Relaxed structures: InAlS3

Films of InAlS3 with (10-10) faces were cut to different thicknesses. Each has the bulk's composition, and bare surfaces. Indices refer to the conventional cell of the ordered crystal (R-3). The in-plane lattice was held at the bulk's, and all atoms relaxed.

InAlS3 (R-3), relaxed in PBE (VASP):
{"group": "R-3", "cell": {"a": 6.344, "c": 17.297}, "sites": [["Al", "6c", 0, 0, 0.3434], ["In", "6c", 0, 0, 0.1378], ["S", "18f", 0.0201, 0.379, 0.9214]]}

The (10-10) surface of InAlS3 (R-3), 3.7 Å film, relaxed in PBE (VASP):
20
Lattice="17.2969 0 0 0 6.3435 0 0 0 15.3334" pbc="T T F"
S 7.322 1.19 6.343
S 9.979 4.36 6.349
S 12.645 1.66 6.367
S 4.638 4.847 6.363
S 1.288 1.768 6.581
S 16.011 4.939 6.579
Al 0.199 0 7.667
Al 5.709 0.003 7.664
In 9.239 0.001 7.665
In 3.362 3.175 7.666
In 8.058 3.171 7.668
Al 11.588 3.169 7.67
Al 17.098 3.172 7.667
In 13.935 6.34 7.667
S 16.009 1.404 8.752
S 1.286 4.576 8.755
S 4.652 1.511 8.966
S 9.975 1.982 8.99
S 12.659 4.668 8.971
S 7.318 5.156 8.985

The (10-10) surface of InAlS3 (R-3), 5.5 Å film, relaxed in PBE (VASP):
30
Lattice="17.2969 0 0 0 6.3435 0 0 0 17.1646" pbc="T T F"
S 10.101 3.237 5.469
S 1.116 3.509 5.793
S 13.123 1.392 5.916
S 5.064 5.138 6.024
S 8.517 6.021 6.942
In 8.596 2.182 6.981
Al 11.671 2.684 6.958
In 3.242 3.827 6.957
S 16.658 0.062 7.366
In 14.119 0.215 7.712
Al 0.33 4.35 7.655
Al 6.435 5.301 7.703
S 3.748 1.596 8.056
S 12.439 4.49 8.232
S 15.911 3.049 8.536
S 7.152 3.295 8.629
S 10.624 1.854 8.933
S 2.017 4.748 9.109
Al 16.627 1.043 9.461
Al 5.436 1.993 9.509
In 8.944 6.129 9.452
S 6.405 6.282 9.799
S 14.546 0.322 10.223
In 2.523 2.516 10.207
Al 11.391 3.659 10.206
In 14.466 4.161 10.183
S 0.702 1.205 11.141
S 9.94 4.951 11.249
S 4.65 2.834 11.372
S 12.961 3.106 11.695

The (10-10) surface of InAlS3 (R-3), 7.3 Å film, relaxed in PBE (VASP):
40
Lattice="17.2969 0 0 0 6.3435 0 0 0 18.9958" pbc="T T F"
S 9.699 3.787 5.688
S 4.455 4.674 5.823
S 11.698 0.606 6.003
S 7.317 0.975 6.07
S 0.831 2.184 6.77
In 9.304 5.872 6.921
Al 10.967 2.552 7.009
S 15.78 5.77 7.149
Al 5.733 5.976 7.083
In 2.978 3.428 7.298
In 13.231 5.869 7.679
Al 16.993 3.916 7.833
S 4.669 1.472 8.198
In 7.238 2.419 8.232
S 12.627 3.471 8.224
S 7.215 4.907 8.509
Al 17.285 0.691 8.651
S 9.701 1.527 8.689
S 1.425 5.096 8.658
S 15.785 2.488 9.072
S 13.044 0.684 9.923
S 1.83 1.644 10.307
Al 11.543 2.481 10.345
S 10.106 4.419 10.338
S 4.317 4.608 10.487
In 4.293 0.753 10.764
S 6.862 1.699 10.797
S 16.202 6.044 10.772
Al 11.835 5.599 11.163
In 15.597 3.646 11.317
In 8.553 6.087 11.698
S 13.048 3.746 11.847
Al 5.799 3.539 11.913
Al 0.565 0.62 11.987
In 2.227 3.643 12.075
S 10.7 0.988 12.225
S 4.215 2.197 12.926
S 17.13 2.565 12.993
S 7.077 4.842 13.173
S 1.833 5.729 13.308
